Crystal record: Pt3STeSe4 (P1)

This crystal was derived from Pt3SSe5 (R3; itself made from PtSe2 by substitution) by replacing 20% of the Se by Te in an ordered pattern.

Method
r2SCAN+D3(BJ): meta-GGA DFT (our DFT code), gave the structure
HSE06+D3(BJ): hybrid DFT (our DFT code), relaxed for itself
rVV10: plane-wave DFT (our DFT code), relaxed for itself

Computing times, on virtual CPUs of a shared AMD EPYC server
Method | k-points | One run
r2SCAN+D3(BJ) (our DFT code) | 6×6×6 | 4 min on 2 CPUs
rVV10 (our DFT code) | 6×6×6 | 2.8 min on 1 CPU
SCAN+rVV10 (VASP) | 6×6×6 | not given
HSE06+D3(BJ) (our DFT code) | 6×6×6 | 3.6 min on 8 CPUs
One run is the wall time to compute the 9-atom cell from scratch, at fixed geometry with those k-points, plus any analysis of its bands, orbitals and charges, which differs between methods.

The formation energy's elemental references include the S8 molecule. HSE06+D3(BJ) (our DFT code): In tests on layered crystals, this functional made a layer's own lattice about 1% too small, and put the layers about 3% too close. HSE06+D3(BJ) tends to make a metal's bands too wide and its moments too large, so a GGA is often nearer to measurement. The density of states is a broadened average over interpolated bands, and can be 20% or more from the value at the Fermi level itself.

Properties
Formation energy (eV/atom): r2SCAN+D3(BJ) gives −0.437, HSE06+D3(BJ) gives −0.470, rVV10 gives −0.357
Volume per atom (Å³): r2SCAN+D3(BJ) gives 21.23, HSE06+D3(BJ) gives 19.36, rVV10 gives 22.13
Bulk modulus (GPa): rVV10 gives 54
Density of states within 0.4 eV of E_F (states/eV per atom): r2SCAN+D3(BJ) gives 0.21, HSE06+D3(BJ) gives 0.19, rVV10 gives 0.30

It has no band gap in r2SCAN+D3(BJ), and the states at the Fermi level are mainly Se p and Pt d. It has none in HSE06+D3(BJ) either.

Stability
At 0 K, r2SCAN+D3(BJ) finds no imaginary vibration at the zone centre. Its r2SCAN+D3(BJ) energy of mixing from Pt3SSe5 and Pt3STe5 in the R3 structure is +9 meV/atom.

Structure
The crystal is triclinic, P1 (No. 1), with a = 6.425 Å, b = 6.428 Å, c = 6.452 Å, α = 60.6°, β = 60.6°, γ = 60.7°. Its sites are S (0.930, 0.917, 0.924); Te (0.429, 0.754, 0.088); Se (0.576, 0.580, 0.591), (0.744, 0.081, 0.417), (0.079, 0.418, 0.742), (0.246, 0.256, 0.244); Pt (0.327, 0.003, 0.664), (0.673, 0.322, 0.999), (0.994, 0.670, 0.332).